Orthorhombic Mo2CrAs from first principles

The starting structure is that of Mo3P (I-42m), with the Mo on one of its sites replaced by Cr, and P replaced by As.

VASP relaxed the atoms and the lattice in PBE, with PBE PAW potentials (Cr_pv, As, Mo_pv), a 520 eV cutoff, Gaussian smearing of 0.1 eV and 6×6×6 k-points along the computed cell's own vectors. The spins are collinear and spin–orbit coupling is left out, so no moment has an orbital part. An atom's moment is the part within a sphere round it, so the atoms' moments needn't add up to the cell's. In a test, such moments on V to Ni lay typically 0.2 to 0.4 μB from measured ordered moments. In a test, a search of spin orders like the one below ended with antiparallel spins for three in four known antiferromagnets, and with parallel ones for seven in eight ferromagnets.

Computing times, on virtual CPUs of a shared server
Method | k-points | Work | Runs | Total CPU time
PBE (VASP) | 6×6×6 | 1 cell of 16 atoms, relaxed | 8 | 12 h
A total includes any relaxation, mostly from another method's geometry, and further runs for band edges, spin states, other properties or references, whose cells and meshes can differ.

The relaxed crystal lies within 0.1 Å of the higher symmetry I-42m. In a test of crystals so near a higher symmetry, about one in twenty had stopped over 1 meV per atom short of its minimum. The PBE formation energy is against the pure elements, each relaxed by the same method, and has no fitted corrections. In a test on known compounds, such values lay typically 0.05 eV per atom from measured enthalpies, and over 0.18 in one case of ten.

The crystal is orthorhombic (I222). Its 16-atom cell in fractional coordinates:
a, b, c = 7.334, 7.334, 7.334 Å; α, β, γ = 96.7°, 96.47°, 140.41°
Cr 0.2975 0.1299 0.0025
Cr 0.7025 0.705 0.8324
Cr 0.8726 0.8701 0.1676
Cr 0.1274 0.295 0.9975
As 0.5 0.2244 0.7244
As 0.2223 0.5 0.7223
As 0.7777 0.5 0.2777
As 0.5 0.7756 0.2756
Mo 0.5635 0.9734 0.0001
Mo 0.4365 0.4366 0.4099
Mo 0.0267 0.0266 0.5901
Mo 0.9733 0.5634 0.9999
Mo 0 0.3536 0.3536
Mo 0.3553 0 0.3553
Mo 0.6447 0 0.6447
Mo 0 0.6464 0.6464

Spin moments in μB, in the same order of atoms:
PBE: 1.48 1.48 −1.48 −1.48 −0.02 0.00 0.00 0.02 −0.01 −0.01 0.01 0.01 0.01 0.00 0.00 −0.01

Net spin moment of the 16-atom cell: PBE gives 0.00 μB
Formation energy: PBE gives 0.034 eV/atom
Volume: PBE gives 14.78 Å³ per atom

In PBE the state given has antiparallel spins that cancel, and no gap or one of under 0.1 eV. Its spins started with sizes of 3 μB on Cr. The crystal was first relaxed from a start with parallel spins, and two other patterns of signs were then tried at that geometry. The lower lay 10 meV per atom of Cr below the first state, so it was relaxed in its turn and is the one given. The first had no atom with a moment of 0.1 μB or more, with a net moment of 0.00 μB for this cell. So small a difference leaves the true order open. The relaxation kept the symmetry of the atoms and their starting spins. Any distortions of under 0.02 Å were then averaged out. The crystal started in the space group I-42m and ended in I222. That change may belong to this one state at 0 K, and need not be seen in a sample.

As the formation energy is positive, the crystal is unstable against its elements in this method.